Relaxed structures from a DFT study of interstitial Cr in CdSe (P63mc)

They can include metastable forms and reference structures, such as a clean host or a free molecule. Learned potentials proposed many of the starting structures, and made any amorphous part.

A periodic cell (Cd24CrSe24, charge +2, atomic moments summing to 3.4 μB), relaxed in r2SCAN+rVV10:
49
Lattice="8.6326 0 -7.0431 -4.3163 7.476 -7.0431 4.3163 7.476 7.0431" pbc="T T T"
Cd 2.175 8.671 -10.496
Cd 6.45 8.855 -10.532
Se 4.289 4.963 -7.885
Se 2.161 8.617 -7.853
Se 6.478 8.775 -7.909
Cd 6.425 6.284 -7.095
Cd 8.478 2.486 -6.982
Cd 0.059 9.887 -6.976
Cd 4.285 9.937 -7.014
Cd 8.613 10.039 -7.011
Cd 2.137 6.139 -6.924
Se -2.424 6.43 -4.54
Se 6.621 6.357 -4.459
Se 4.347 2.456 -4.406
Se 8.578 2.536 -4.376
Se 0.068 9.877 -4.364
Se 4.294 9.888 -4.375
Se 8.714 10.012 -4.371
Se 6.383 13.694 -4.396
Se 2.134 6.014 -4.203
Cd 4.616 4.995 -3.682
Cd -0.402 5.209 -3.609
Cd 8.699 5.021 -3.522
Cd 6.529 8.827 -3.492
Cd -0.05 12.372 -3.517
Cd 4.296 12.372 -3.51
Cd 8.523 12.481 -3.49
Cd 2.206 8.609 -3.409
Cr 2.053 3.793 -2.52
Se 2.103 1.507 -1.062
Se 4.07 4.85 -1.025
Se 8.523 4.933 -0.897
Se -0.035 4.978 -0.946
Se 10.734 8.675 -0.88
Se -0.091 12.514 -0.897
Se 4.248 12.535 -0.854
Se 6.384 8.723 -0.846
Se 2.167 8.792 -0.781
Cd 6.359 6.196 -0.142
Cd 2.058 13.791 -0.143
Cd 10.659 6.195 0.012
Cd 2.065 6.317 0.042
Cd 8.594 9.926 -0.026
Cd 4.312 10.065 0.089
Se 6.424 6.026 2.507
Se 2.207 6.277 2.648
Se 4.481 10.11 2.799
Cd 6.577 8.442 3.319
Cd 2.245 8.769 3.541

A periodic cell (Cd48CrSe48, charge +2, atomic moments summing to 3.4 μB), relaxed in r2SCAN+rVV10:
97
Lattice="0 0 14.0861 12.9489 7.476 0 0 14.9521 0" pbc="T T T"
Cd 4.276 10.051 0.007
Cd 10.715 13.757 0.024
Cd 12.946 17.513 0.001
Cd 2.081 6.349 0.07
Cd 12.81 9.987 0.065
Cd 4.405 17.404 0.068
Se 6.413 6.232 2.57
Se 10.768 6.27 2.627
Se 0.023 9.983 2.633
Se 4.279 9.983 2.636
Se 8.639 9.96 2.626
Se 6.454 13.721 2.596
Se 2.134 13.775 2.567
Se 8.621 17.469 2.599
Se 4.313 2.505 2.677
Se 2.137 6.235 2.678
Se 12.938 10 2.674
Se 10.777 13.726 2.65
Cd 8.601 5.012 3.45
Cd 6.457 8.736 3.455
Cd 4.285 12.491 3.452
Cd 8.598 12.459 3.467
Cd 6.493 16.197 3.496
Cd 10.786 16.244 3.472
Cd 12.933 19.962 3.454
Cd 2.142 1.272 3.551
Cd 4.298 4.998 3.558
Cd 2.149 8.724 3.571
Cd 10.788 8.742 3.566
Cd 12.919 12.486 3.566
Se 8.645 5.014 6.096
Se 6.487 8.76 6.101
Se 4.309 12.455 6.096
Se 8.601 12.455 6.109
Se 6.506 16.195 6.138
Se 10.795 16.25 6.112
Se 12.934 19.925 6.1
Se 2.156 1.267 6.198
Se 4.314 4.999 6.205
Se 2.164 8.655 6.224
Se 10.853 8.767 6.217
Se 12.932 12.485 6.223
Cd 6.505 6.275 6.934
Cd 2.146 13.684 6.921
Cd 10.728 13.756 6.913
Cd 10.799 6.243 6.986
Cd 0.015 9.974 7.005
Cd 4.319 9.974 6.985
Cd 8.643 9.978 7.002
Cd 6.456 13.699 6.991
Cd 4.362 17.433 6.984
Cd 8.645 17.486 6.991
Cd 0.044 2.542 7.132
Cd 2.153 6.177 7.149
Se 10.878 6.286 9.639
Se 6.643 6.357 9.588
Se 4.322 9.886 9.64
Se 2.151 13.525 9.579
Se 6.414 13.699 9.639
Se 10.559 13.858 9.573
Se 8.625 17.523 9.639
Se 0.055 9.886 9.658
Se 8.739 9.991 9.655
Se 4.353 17.442 9.659
Se 0.2 2.63 9.868
Se 2.153 6.002 9.887
Cd 4.649 5.016 10.408
Cd 2.301 15.928 10.393
Cd 8.735 5.046 10.531
Cd 6.553 8.826 10.547
Cd 4.327 12.362 10.529
Cd 12.581 12.682 10.526
Cd 6.53 16.183 10.512
Cd 12.921 19.845 10.542
Cd 2.197 8.624 10.575
Cd 10.906 8.762 10.558
Cd 8.537 12.454 10.558
Cd 10.766 16.311 10.559
Cr 2.095 3.797 11.643
Se 2.135 1.506 13.059
Se 4.104 4.899 13.073
Se 8.554 4.997 13.164
Se 6.398 8.745 13.18
Se 10.741 8.721 13.185
Se 2.142 8.778 13.2
Se 8.618 12.445 13.191
Se 4.271 12.535 13.164
Se 12.922 12.483 13.183
Se 6.495 16.198 13.155
Se 10.808 16.23 13.192
Se 12.9 20.002 13.177
Cd 6.402 6.25 14.02
Cd 2.109 13.772 14.018
Cd 10.706 6.237 14.082
Cd 8.581 9.949 14.081
Cd 6.472 13.715 14.05
Cd 8.638 17.454 14.055

A periodic cell (Cd24CrSe24, charge +2, atomic moments summing to 3.4 μB), relaxed in r2SCAN+rVV10:
49
Lattice="8.6326 0 -7.0431 -4.3163 7.476 -7.0431 4.3163 7.476 7.0431" pbc="T T T"
Se 6.225 8.489 -8.024
Se 4.178 4.93 -7.868
Se 2.056 8.688 -7.882
Cd -2.219 6.47 -7.213
Cd 8.23 9.825 -7.211
Cd 4.379 2.46 -6.995
Cd 8.598 2.563 -7.026
Cd 6.395 6.049 -6.996
Cd 4.207 9.887 -6.971
Cd 6.455 13.665 -7.012
Cd 2.075 6.244 -6.91
Se -2.17 5.918 -4.539
Se 8.74 10.007 -4.523
Se 8.615 2.398 -4.404
Se 4.281 2.52 -4.374
Se 6.521 6.147 -4.377
Se 6.422 13.724 -4.37
Se 2.212 6.328 -4.273
Se -0.011 9.86 -4.317
Se 4.382 9.972 -4.321
Cd -2.197 8.575 -3.629
Cd 6.549 8.649 -3.623
Cd 6.421 1.256 -3.479
Cd 8.649 4.868 -3.471
Cd -0.025 12.372 -3.48
Cd 0.139 4.986 -3.447
Cd 4.339 4.988 -3.445
Cd 10.801 8.618 -3.435
Cd 2.221 8.811 -3.354
Cd 4.314 12.468 -3.438
Cd 8.496 12.454 -3.433
Se 2.136 1.417 -0.952
Se 6.698 8.534 -0.977
Se 8.661 4.877 -0.833
Se 4.253 5.04 -0.804
Se 0.022 5.056 -0.836
Se 10.827 8.688 -0.836
Se 0.011 12.386 -0.805
Se 4.225 12.401 -0.753
Se 2.154 8.96 -0.632
Cd 4.71 9.847 -0.116
Cd 4.311 2.554 0.075
Cd 6.501 6.085 0.052
Cd 2.145 6.348 0.097
Cr 2.161 11.118 1.071
Se 4.255 10 2.56
Se 2.148 6.17 2.72
Se 6.441 6.171 2.702
Cd 6.468 8.684 3.447

A periodic cell (Cd48CrSe48, charge +2, atomic moments summing to 3.4 μB), relaxed in r2SCAN+rVV10:
97
Lattice="0 0 14.0861 12.9489 7.476 0 0 14.9521 0" pbc="T T T"
Cd 6.511 6.139 0.006
Cd 2.149 6.355 0.027
Cr 2.174 11.15 1.097
Se 0.115 10.025 2.547
Se 2.161 13.432 2.497
Se 0.012 2.434 2.609
Se 6.433 6.217 2.637
Se 10.756 6.259 2.602
Se 4.27 10.002 2.578
Se 8.613 10 2.621
Se 6.515 13.737 2.62
Se 10.849 13.69 2.631
Se 4.325 17.396 2.617
Se 8.672 17.463 2.626
Se 2.162 6.2 2.651
Cd 0.03 4.918 3.534
Cd 4.297 4.933 3.538
Cd 8.614 5.01 3.507
Cd 6.497 8.703 3.51
Cd 10.755 8.742 3.503
Cd 8.663 12.494 3.517
Cd 2.169 16.147 3.459
Cd 6.519 16.219 3.524
Cd 10.806 16.181 3.486
Cd 2.184 8.636 3.597
Cd 4.447 12.48 3.595
Cd 12.824 19.964 3.594
Se 8.647 4.993 6.136
Se 6.467 8.729 6.141
Se 10.8 8.723 6.133
Se 8.628 12.477 6.145
Se 2.167 16.144 6.091
Se 10.829 16.203 6.12
Se 0.041 4.99 6.163
Se 4.29 4.992 6.166
Se 2.175 8.745 6.206
Se 4.333 12.461 6.203
Se 6.481 16.194 6.15
Se 12.945 19.934 6.202
Cd 0.019 2.485 6.977
Cd 4.311 2.487 6.983
Cd 6.477 6.217 6.988
Cd 8.646 9.978 6.985
Cd 10.807 13.696 6.987
Cd 8.649 17.446 6.978
Cd 10.781 6.248 7.052
Cd 2.165 6.257 7.1
Cd 0.003 9.963 7.087
Cd 4.343 9.971 7.094
Cd 2.165 13.696 7.075
Cd 6.492 13.721 7.071
Se 0.014 2.521 9.622
Se 4.324 2.521 9.627
Se 6.484 6.196 9.631
Se 8.664 9.984 9.627
Se 10.795 13.671 9.63
Se 8.627 17.448 9.622
Se 10.795 6.246 9.694
Se 4.347 9.974 9.747
Se 2.166 13.701 9.721
Se 6.465 13.711 9.716
Se 12.947 17.444 9.74
Se 2.164 6.326 9.755
Cd 6.54 8.686 10.444
Cd 2.168 1.277 10.455
Cd 0.017 4.996 10.524
Cd 4.312 4.999 10.526
Cd 10.815 8.754 10.512
Cd 8.639 12.457 10.533
Cd 6.471 16.227 10.513
Cd 10.755 16.157 10.452
Cd 8.637 19.924 10.525
Cd 4.325 12.467 10.602
Cd 12.934 19.95 10.563
Cd 2.174 8.81 10.671
Se 2.16 1.437 13.113
Se 6.688 8.593 13.106
Se 10.59 16.075 13.112
Se 0.024 5.085 13.179
Se 4.277 5.086 13.181
Se 10.861 8.734 13.162
Se 0.035 12.437 13.248
Se 8.562 12.439 13.181
Se 6.396 16.197 13.165
Se 8.668 19.899 13.176
Se 4.215 12.41 13.302
Se 2.165 8.989 13.431
Cd 2.112 13.978 13.918
Cd 10.789 6.251 14.048
Cd 4.691 9.866 13.998
Cd 12.598 17.371 13.963
Cd 4.332 2.608 14.069
Cd 8.731 9.968 14.073
Cd 12.934 10.08 14.06
Cd 10.736 13.613 14.084
Cd 6.428 13.72 14.07
Cd 8.532 17.428 14.081

A periodic cell (Cd48CrSe48, charge +1, atomic moments summing to 4 μB), relaxed in r2SCAN+rVV10:
97
Lattice="0 0 14.0861 12.9489 7.476 0 0 14.9521 0" pbc="T T T"
Cd 2.113 6.234 0.015
Cd 12.918 9.932 0.016
Cd 0.003 9.963 0.007
Cd 4.3 9.984 0.009
Cd 8.634 9.981 0.004
Cd 2.105 13.705 0.014
Cd 6.451 13.652 0.015
Cd 10.8 13.691 0.006
Cd 4.248 2.455 0.052
Cd 6.45 6.32 0.067
Cd 8.683 17.37 0.063
Se 2.156 6.221 2.648
Se 10.76 6.215 2.607
Se 4.309 9.966 2.642
Se 8.627 9.961 2.639
Se 2.136 13.722 2.649
Se 6.462 13.711 2.647
Se 10.789 13.707 2.64
Se 12.936 17.444 2.642
Se 0 2.474 2.651
Se 4.313 2.495 2.67
Se 6.464 6.232 2.685
Se 8.623 17.436 2.681
Cd 8.628 4.982 3.543
Cd 2.147 8.724 3.503
Cd 6.467 8.739 3.533
Cd 10.783 8.705 3.495
Cd 12.937 12.445 3.505
Cd 4.289 12.46 3.497
Cd 8.632 12.455 3.496
Cd 10.795 16.188 3.533
Cd 12.927 19.94 3.495
Cd 2.154 1.248 3.557
Cd 4.303 4.982 3.554
Cd 6.46 16.191 3.552
Se 2.147 8.736 6.143
Se 10.799 8.724 6.139
Se 12.933 12.449 6.145
Se 0.001 12.47 6.139
Se 4.29 12.457 6.139
Se 8.64 12.453 6.137
Se 2.189 1.27 6.201
Se 4.31 4.982 6.198
Se 8.624 4.983 6.183
Se 6.471 8.736 6.17
Se 6.462 16.201 6.197
Se 10.791 16.198 6.172
Cd 0.001 2.489 7.031
Cd 2.131 6.244 6.98
Cd 6.469 6.249 7.029
Cd 10.797 6.238 6.997
Cd 4.303 9.973 7.024
Cd 8.645 9.966 7.018
Cd 2.15 13.716 7.029
Cd 6.467 13.679 6.966
Cd 10.787 13.701 7.025
Cd 8.638 17.437 7.036
Cd 12.946 17.461 7.022
Cd 4.332 2.509 7.127
Se 2.029 6.298 9.639
Se 6.46 13.553 9.629
Se 0.033 2.49 9.678
Se 6.474 6.243 9.693
Se 10.841 6.265 9.651
Se 8.659 9.947 9.665
Se 4.304 9.951 9.673
Se 10.773 13.72 9.673
Se 2.163 13.75 9.676
Se 8.617 17.451 9.702
Se 12.932 17.483 9.668
Se 4.425 2.565 9.807
Cd 8.713 5.044 10.48
Cd 4.179 5.174 10.477
Cd 6.544 15.976 10.461
Cd 2.212 1.288 10.56
Cd 10.822 8.743 10.569
Cd 2.124 8.777 10.572
Cd 6.484 8.755 10.553
Cd 4.252 12.426 10.574
Cd 8.665 12.418 10.566
Cd 12.889 12.438 10.577
Cd 0.027 12.483 10.568
Cd 10.801 16.207 10.55
Cr 6.308 18.572 11.895
Se 2.13 1.235 13.203
Se 8.509 4.912 13.168
Se 4.332 4.98 13.19
Se 2.157 8.713 13.211
Se 10.762 8.693 13.208
Se 6.465 8.757 13.198
Se 12.943 12.423 13.215
Se 4.272 12.474 13.213
Se 8.629 12.471 13.206
Se 6.468 16.202 13.185
Se 10.809 16.178 13.195
Se 12.908 19.927 13.207
Cd 10.727 6.193 14.05

A periodic cell (Cd24CrSe24, charge +1, atomic moments summing to 4.1 μB), relaxed in r2SCAN+rVV10:
49
Lattice="8.6326 0 -7.0431 -4.3163 7.476 -7.0431 4.3163 7.476 7.0431" pbc="T T T"
Cd 4.21 5.137 -10.666
Cr 6.532 3.616 -9.462
Se 4.396 4.882 -7.996
Se 2.164 8.657 -7.946
Se 6.465 8.725 -7.924
Cd 2.193 6.152 -7.137
Cd 0.01 9.892 -7.052
Cd 4.288 9.941 -7.056
Cd 6.443 13.63 -7.106
Cd 6.462 6.267 -7.023
Cd 8.619 9.944 -7.008
Se 2.292 6.265 -4.488
Se 6.371 13.739 -4.465
Se 8.622 2.421 -4.413
Se 4.275 2.489 -4.421
Se -2.127 6.213 -4.404
Se 6.509 6.265 -4.403
Se 0.03 9.922 -4.415
Se 4.341 9.966 -4.414
Se 8.702 10.014 -4.348
Cd 0.174 5.067 -3.673
Cd 6.43 1.262 -3.533
Cd 8.578 4.9 -3.531
Cd 4.387 4.967 -3.54
Cd -2.131 8.715 -3.523
Cd 2.197 8.734 -3.512
Cd 6.51 8.766 -3.514
Cd 0.04 12.398 -3.52
Cd 4.267 12.435 -3.518
Se -0.111 4.871 -0.975
Se 10.756 8.692 -0.964
Se 2.162 1.194 -0.9
Se 4.289 4.898 -0.912
Se 8.579 4.952 -0.899
Se 2.105 8.649 -0.872
Se 6.397 8.67 -0.874
Se -0.001 12.427 -0.879
Se 4.317 12.394 -0.873
Cd 2.102 6.123 -0.124
Cd 0.012 2.374 0.01
Cd 6.412 6.175 -0.008
Cd 4.248 9.911 0.026
Cd 8.558 9.852 0.003
Cd 2.165 13.666 -0.014
Se 2.141 6.002 2.532
Se 6.451 6.235 2.633
Se 4.215 9.96 2.695
Cd 2.105 8.415 3.374
Cd 6.431 8.724 3.506

A periodic cell (Cd48CrSe48, charge +1, atomic moments summing to 4.1 μB), relaxed in r2SCAN+rVV10:
97
Lattice="0 0 14.0861 12.9489 7.476 0 0 14.9521 0" pbc="T T T"
Cd 0.038 2.417 0.041
Cd 8.569 9.897 0.037
Cd 8.626 17.447 0
Cd 10.791 13.773 0.051
Se 2.135 6.206 2.613
Se 6.465 6.231 2.634
Se 10.79 6.233 2.63
Se 4.324 9.951 2.632
Se 2.167 13.705 2.633
Se 6.495 13.683 2.617
Se 4.307 17.424 2.635
Se 8.637 17.431 2.634
Se 12.947 17.432 2.632
Se 8.636 9.958 2.652
Se 12.938 9.955 2.654
Se 10.793 13.694 2.665
Cd 0.001 4.968 3.537
Cd 4.307 4.97 3.482
Cd 2.159 8.704 3.483
Cd 6.47 8.711 3.533
Cd 10.784 8.708 3.541
Cd 4.324 12.447 3.486
Cd 8.632 12.447 3.536
Cd 0.007 12.453 3.484
Cd 2.158 16.185 3.532
Cd 6.474 16.181 3.486
Cd 10.792 16.2 3.521
Cd 8.623 19.929 3.484
Se 4.332 4.977 6.126
Se 2.172 8.727 6.126
Se 0.017 12.446 6.127
Se 4.311 12.458 6.13
Se 6.466 16.203 6.128
Se 8.619 19.919 6.125
Se 2.144 1.25 6.179
Se 0.005 4.976 6.186
Se 6.494 8.729 6.18
Se 10.787 8.715 6.19
Se 8.636 12.461 6.183
Se 10.794 16.2 6.163
Cd 10.791 21.146 6.946
Cd 4.314 2.493 7.017
Cd 2.185 6.237 6.962
Cd 6.48 6.228 7.013
Cd 0.015 9.96 7.008
Cd 4.324 9.973 7.012
Cd 2.16 13.702 7.016
Cd 6.46 13.715 6.976
Cd 10.796 13.715 7.027
Cd 8.624 17.434 7.011
Cd 8.641 9.975 7.067
Cd 12.942 9.963 7.067
Se 2.287 6.292 9.622
Se 6.392 13.759 9.634
Se 10.792 21.004 9.608
Se 4.279 2.511 9.666
Se 6.511 6.26 9.663
Se 0.029 9.937 9.658
Se 4.356 9.993 9.659
Se 8.706 10.027 9.739
Se 12.867 9.996 9.743
Se 2.141 13.725 9.665
Se 10.816 13.702 9.692
Se 8.619 17.403 9.662
Cd 0.174 5.104 10.44
Cd 10.758 8.461 10.439
Cd 2.125 1.261 10.549
Cd 6.512 8.753 10.541
Cd 8.52 12.618 10.477
Cd 4.388 4.979 10.567
Cd 2.204 8.769 10.564
Cd 0.051 12.409 10.565
Cd 4.278 12.462 10.563
Cd 6.437 16.24 10.565
Cd 10.801 16.218 10.551
Cd 8.588 19.876 10.565
Cr 10.851 11.132 11.694
Se 10.777 8.731 13.149
Se 12.867 12.394 13.144
Se 4.29 4.946 13.201
Se 8.612 4.987 13.2
Se 2.134 8.69 13.198
Se 6.45 8.695 13.185
Se 4.34 12.427 13.198
Se 8.71 12.402 13.157
Se 0.014 12.466 13.199
Se 2.166 16.173 13.191
Se 6.491 16.169 13.2
Se 10.79 16.212 13.194
Cd 2.118 6.188 14.056
Cd 6.44 6.207 14.084
Cd 4.295 9.939 14.081
Cd 0.005 9.974 14.083
Cd 2.188 13.683 14.082
Cd 6.511 13.667 14.059
Cd 4.327 17.409 14.085
Cd 10.788 21.156 14.076

A periodic cell (Cd24CrSe24, charge +2, atomic moments summing to 3.4 μB), relaxed in r2SCAN+rVV10:
49
Lattice="8.6326 0 -7.0431 -4.3163 7.476 -7.0431 4.3163 7.476 7.0431" pbc="T T T"
Cr 4.344 7.471 -13.138
Se 4.362 4.955 -7.892
Se 2.011 8.723 -7.882
Se 6.458 8.812 -7.9
Cd 8.476 2.83 -7.183
Cd 4.255 2.474 -6.957
Cd 2.271 6.267 -6.994
Cd 6.428 6.33 -7.025
Cd 4.222 9.883 -7.03
Cd 8.605 10.079 -7.003
Cd -0.147 9.951 -6.916
Se 6.726 13.816 -4.59
Se 8.628 2.251 -4.532
Se -2.157 6.232 -4.448
Se 6.464 6.153 -4.403
Se 2.199 6.285 -4.374
Se 8.618 9.921 -4.38
Se 4.392 9.951 -4.409
Se 4.21 2.469 -4.313
Se 0.047 10.027 -4.291
Cd 8.643 4.894 -3.662
Cd 4.433 12.451 -3.656
Cd 0.059 5.007 -3.562
Cd 6.366 1.275 -3.452
Cd 4.298 4.965 -3.469
Cd 6.497 8.631 -3.49
Cd -2.054 8.71 -3.465
Cd 10.77 8.699 -3.505
Cd 2.224 8.764 -3.47
Cd 8.7 12.355 -3.459
Cd 2.072 1.213 -3.387
Cd 0.083 12.52 -3.422
Se 8.431 4.844 -1.006
Se 4.582 12.362 -1.007
Se 0.012 5.232 -0.924
Se 6.487 8.65 -0.854
Se 4.22 4.932 -0.831
Se 10.756 8.729 -0.838
Se 2.139 8.839 -0.83
Se 1.936 1.14 -0.67
Se 0.018 12.678 -0.715
Cd 10.465 6.149 -0.207
Cd 2.525 13.501 -0.053
Cd 6.369 6.181 0.03
Cd 4.37 9.916 0.044
Cd 2.208 6.361 0.063
Se 2.195 6.185 2.705
Se 6.562 6.238 2.682
Se 4.298 9.971 2.697

A periodic cell (Cd24CrSe24, charge +3, net moment 3 μB), relaxed in HSE06:
49
Lattice="8.6326 0 -7.0431 -4.3163 7.476 -7.0431 4.3163 7.476 7.0431" pbc="T T T"
Cr 4.325 7.505 -9.666
Se 6.216 8.559 -8.167
Se 4.278 5.283 -8.118
Se 2.403 8.614 -8.135
Cd -2.267 6.241 -6.968
Cd 2.005 6.196 -6.986
Cd 6.574 6.167 -6.984
Cd 4.344 10.106 -6.992
Se 4.066 2.7 -4.566
Se 0.302 10.131 -4.574
Se 8.612 9.686 -4.55
Se 6.503 6.121 -4.387
Se 2.019 6.303 -4.388
Se 4.431 10.081 -4.395
Se 8.665 2.268 -4.216
Se -2.38 6.352 -4.224
Se 6.655 13.865 -4.225
Cd 6.107 1.525 -3.69
Cd -1.724 8.931 -3.697
Cd 8.576 12.04 -3.666
Cd 2.029 1.326 -3.511
Cd 4.219 5.135 -3.541
Cd 6.418 8.6 -3.53
Cd 2.324 8.771 -3.542
Cd 8.673 4.904 -3.425
Cd -0.107 5.02 -3.424
Cd 4.368 12.562 -3.424
Se 2.225 1.23 -0.858
Se 4.38 5.038 -0.924
Se 2.145 8.644 -0.926
Se 6.424 8.803 -0.918
Se -0.073 12.468 -0.868
Se 0.034 4.898 -0.801
Se 8.663 5.078 -0.803
Se 10.792 8.79 -0.85
Se 4.194 12.462 -0.801
Cd 4.383 2.546 -0.17
Cd 8.595 10.031 -0.161
Cd 0.089 9.99 -0.116
Cd 2.189 6.17 0.025
Cd 6.488 6.328 0.016
Cd 4.241 9.952 0.024
Cd 0.059 2.41 0.078
Cd 10.799 6.324 0.095
Se 2.17 6.124 2.66
Se 6.577 6.341 2.653
Se 4.2 10.039 2.662
Cd 4.431 5.105 3.515
Cd 2.195 8.597 3.542

A periodic cell (Cd24CrSe24, charge +2, net moment 4 μB), relaxed in HSE06:
49
Lattice="8.6326 0 -7.0431 -4.3163 7.476 -7.0431 4.3163 7.476 7.0431" pbc="T T T"
Cr 4.313 7.508 -13.12
Se 4.376 4.865 -7.881
Se 2.083 8.665 -7.904
Se 6.466 8.776 -7.895
Cd 6.26 13.409 -7.182
Cd 2.262 6.191 -7.035
Cd 6.382 6.307 -6.999
Cd -0.083 9.893 -6.997
Cd 4.246 9.879 -7.026
Cd 8.669 9.922 -6.96
Cd 4.389 2.378 -6.918
Se -2.365 6.386 -4.579
Se 6.695 13.821 -4.532
Se 8.635 2.499 -4.448
Se 6.413 6.242 -4.378
Se 2.147 6.304 -4.414
Se 0.052 9.98 -4.374
Se 4.393 9.999 -4.404
Se 4.252 2.501 -4.292
Se 8.709 9.895 -4.317
Cd 4.388 12.509 -3.658
Cd 8.587 5.029 -3.561
Cd -0.026 5.078 -3.646
Cd 6.438 1.339 -3.466
Cd 4.257 5.016 -3.472
Cd 6.507 8.716 -3.47
Cd -2.098 8.83 -3.461
Cd 2.231 8.784 -3.491
Cd 0.032 12.453 -3.507
Cd 2.076 1.281 -3.428
Cd 8.669 12.352 -3.45
Se -0.051 5.251 -0.997
Se 4.516 12.363 -1.005
Se 8.42 4.872 -0.925
Se 2.204 8.765 -0.854
Se 4.221 4.913 -0.832
Se 6.555 8.664 -0.829
Se 0.006 12.431 -0.838
Se 1.954 1.153 -0.717
Se 10.984 8.589 -0.671
Cd 2.382 13.466 -0.198
Cd -0.011 2.908 -0.052
Cd 2.17 6.3 0.044
Cd 4.4 9.903 0.024
Cd 6.338 6.202 0.059
Se 2.168 6.213 2.696
Se 6.498 6.279 2.702
Se 4.277 10.034 2.678
Cd 2.235 8.667 3.646

A periodic cell (Cd24CrSe24, charge +1, net moment 5 μB), relaxed in HSE06:
49
Lattice="8.6326 0 -7.0431 -4.3163 7.476 -7.0431 4.3163 7.476 7.0431" pbc="T T T"
Cr 4.318 7.505 -13.002
Se 4.34 4.949 -7.901
Se 2.11 8.7 -7.899
Se 6.47 8.758 -7.904
Cd 2.212 6.225 -7.017
Cd 6.429 6.277 -7.02
Cd -0.047 9.949 -7.006
Cd 4.279 9.908 -7.018
Cd 8.632 9.993 -7.007
Se 8.639 2.426 -4.454
Se 4.295 2.505 -4.366
Se 6.463 6.217 -4.39
Se -2.198 6.268 -4.443
Se 2.172 6.264 -4.388
Se 8.648 9.94 -4.366
Se 0.039 9.996 -4.365
Se 4.355 9.962 -4.389
Se 6.546 13.74 -4.449
Cd 0.008 5.014 -3.582
Cd 8.629 4.965 -3.58
Cd 4.358 12.463 -3.578
Cd 2.152 1.261 -3.471
Cd 6.43 1.278 -3.477
Cd 4.305 4.994 -3.489
Cd 2.194 8.746 -3.49
Cd 6.492 8.698 -3.488
Cd 10.799 8.703 -3.475
Cd -2.09 8.758 -3.483
Cd 8.649 12.403 -3.481
Cd 0.035 12.476 -3.472
Se 8.498 4.897 -0.929
Se -0.014 5.14 -0.93
Se 4.442 12.386 -0.926
Se 2.086 1.212 -0.807
Se 4.267 4.96 -0.849
Se 6.493 8.687 -0.848
Se 10.831 8.681 -0.811
Se 2.156 8.758 -0.848
Se -0.001 12.516 -0.808
Cd -0.022 2.725 -0.106
Cd 10.593 6.104 -0.093
Cd 2.349 13.588 -0.086
Cd 6.405 6.212 0.037
Cd 2.176 6.279 0.041
Cd 4.34 9.917 0.041
Cd 8.643 9.932 0.036
Se 2.174 6.214 2.683
Se 6.502 6.249 2.68
Se 4.308 9.978 2.684

A periodic cell (Cd24CrSe24, net moment 4 μB), relaxed in HSE06:
49
Lattice="8.6326 0 -7.0431 -4.3163 7.476 -7.0431 4.3163 7.476 7.0431" pbc="T T T"
Cd 6.414 8.735 -10.508
Cd 4.155 4.986 -10.381
Se 2.007 8.707 -7.912
Se 6.455 8.817 -7.869
Se 4.427 5.001 -7.777
Cd -1.039 5.968 -7.315
Cd 4.204 9.885 -7.062
Cd 8.464 2.64 -7.039
Cd 2.29 6.269 -6.968
Cd 6.537 6.349 -6.986
Cd 8.551 10.143 -6.956
Cr -3.138 7.15 -6.413
Se 6.459 13.759 -4.459
Se 4.22 2.519 -4.363
Se 8.553 2.493 -4.383
Se 6.421 6.248 -4.35
Se 2.072 6.261 -4.353
Se 4.214 9.899 -4.427
Se -0.093 10.021 -4.351
Se 8.509 10.012 -4.319
Se -2.332 6.224 -4.212
Cd 4.305 12.439 -3.729
Cd 6.376 1.263 -3.519
Cd -0.088 5.01 -3.514
Cd 4.249 5.01 -3.5
Cd 8.567 4.989 -3.494
Cd 6.377 8.73 -3.452
Cd 2.046 8.756 -3.465
Cd 10.678 8.762 -3.497
Cd -0.081 12.494 -3.403
Se 5.117 11.964 -1.249
Se 1.992 1.455 -0.926
Se 8.615 4.912 -0.851
Se 4.277 5.006 -0.851
Se -0.008 5.09 -0.876
Se 10.696 8.75 -0.859
Se 6.463 8.582 -0.818
Se 2.028 8.766 -0.823
Se 0.111 12.615 -0.781
Cd 10.768 6.218 -0.073
Cd 4.273 9.801 0.013
Cd 8.527 9.967 0.036
Cd 4.185 2.528 0.051
Cd 6.476 6.122 0.065
Cd 2.153 6.268 0.054
Se 4.199 10.002 2.634
Se 6.414 6.229 2.708
Se 2.097 6.258 2.699
Cd 6.362 8.755 3.487

A periodic cell (Cd24CrSe24, charge +3, net moment 3 μB), relaxed in DD-RSH-CAM:
49
Lattice="8.6326 0 -7.0431 -4.3163 7.476 -7.0431 4.3163 7.476 7.0431" pbc="T T T"
Cr 4.326 7.504 -9.657
Se 6.221 8.563 -8.171
Se 4.28 5.282 -8.125
Se 2.401 8.615 -8.142
Cd -2.268 6.242 -6.963
Cd 2.005 6.196 -6.987
Cd 6.575 6.168 -6.983
Cd 4.344 10.107 -6.991
Se 4.052 2.708 -4.572
Se 8.612 9.669 -4.557
Se 0.315 10.139 -4.58
Se 6.504 6.115 -4.386
Se 2.014 6.305 -4.388
Se 4.436 10.084 -4.394
Se 8.666 2.256 -4.209
Se -2.391 6.357 -4.217
Se 6.666 13.871 -4.217
Cd 6.095 1.533 -3.698
Cd -1.712 8.937 -3.704
Cd 8.576 12.025 -3.674
Cd 2.026 1.328 -3.509
Cd 4.215 5.138 -3.54
Cd 6.417 8.596 -3.529
Cd 2.327 8.773 -3.541
Cd 8.674 4.898 -3.426
Cd -0.113 5.022 -3.425
Cd 4.373 12.566 -3.424
Se 2.226 1.23 -0.853
Se 4.382 5.035 -0.923
Se 2.142 8.643 -0.925
Se 6.426 8.805 -0.917
Se -0.075 12.467 -0.865
Se 0.034 4.896 -0.801
Se 8.665 5.079 -0.803
Se 10.792 8.792 -0.846
Se 4.191 12.462 -0.801
Cd 4.39 2.542 -0.173
Cd 8.594 10.039 -0.165
Cd 0.078 9.983 -0.123
Cd 2.19 6.17 0.024
Cd 6.488 6.329 0.016
Cd 4.241 9.951 0.024
Cd 0.06 2.41 0.083
Cd 10.799 6.325 0.099
Se 2.17 6.12 2.66
Se 6.581 6.343 2.654
Se 4.196 10.041 2.663
Cd 4.434 5.107 3.518
Cd 2.194 8.593 3.544
